Computed properties of Hf5Zn (P-62m)

Hf5Zn was built from Zr5Zn (P-62m) by replacing Zr by Hf.

Method
Structure relaxed by PBEsol in a DFT program. Relaxed separately: the hybrid HSE06.

Computing times, on virtual CPUs of a shared AMD EPYC server
Method | k-points | One run
PBEsol | 9×9×8 | 45 s on 1 CPU
r2SCAN | 9×9×8 | 45 s on 1 CPU
HSE06 | 7×7×7 | 48 s on 8 CPUs
One run is the wall time to compute the 6-atom cell from scratch, at fixed geometry with those k-points, plus any analysis of its bands, orbitals and charges, which differs between methods.

The plasma energy is the unscreened one, from the bands' slopes on the Fermi surface, which was sampled on a fine grid of its own, and not on the k-mesh. It is not the plasmon's energy, which is shifted by transitions between bands. Among metals that have been measured, Drude fits to optical data mostly come within 10% of such values for simple and noble metals. They are up to about 40% lower for transition metals and their compounds, and lower still for strongly correlated ones. The mean over directions is a root mean square. Spin-orbit coupling can matter with Hf: in tests on metals with 5d elements, it lowered the plasma energy by 5% typically and 17% at most. The product ρλ of resistivity and mean free path follows from the Fermi surface alone, which was sampled on a fine grid of its own, and not on the k-mesh. It assumes one mean free path λ for all electrons, and gives neither ρ nor λ by itself. The smaller it is, the less resistivity a thin film's or wire's surfaces add. As a guide to real films it is rough: among metals that have been measured, fits to resistivity against thickness match it for some, and are larger for most, at times tenfold. The mean over directions is a harmonic one, and can be far from the value in any one direction: here the values in the basal plane and along c differ by a factor of up to 1.6. Spin-orbit coupling can matter with Hf: in tests on W and Pt, it raised ρλ by 10 to 25%. HSE06 tends to make a metal's bands too wide and its moments too large, so a GGA is often nearer to measurement.

Structure
Hexagonal, P-62m (No. 189), with a = 5.325 Å, c = 4.960 Å
Zn 1a (0, 0, 0)
Hf 2c (1/3, 2/3, 0), 3g (0, 0.3218, 1/2)

Properties
Method | Formation energy (eV/atom) | Volume per atom (Å³) | Drude plasma energy (mean over directions), in eV | Resistivity times mean free path, ρλ (mean over directions), in 10⁻¹⁶ Ω m²
PBEsol | −0.003 | 20.30 | 1.67 | 40.6
HSE06 | 0.025 | 21.48 | n/a | n/a

It has no band gap in PBEsol, and the states at the Fermi level are mainly Hf d. It has none in HSE06 either.

Stability
At 0 K, PBEsol finds an imaginary vibration in a supercell of 48 atoms, which may only come from too few k-points, though r2SCAN in a DFT program finds no imaginary vibration at the zone centre.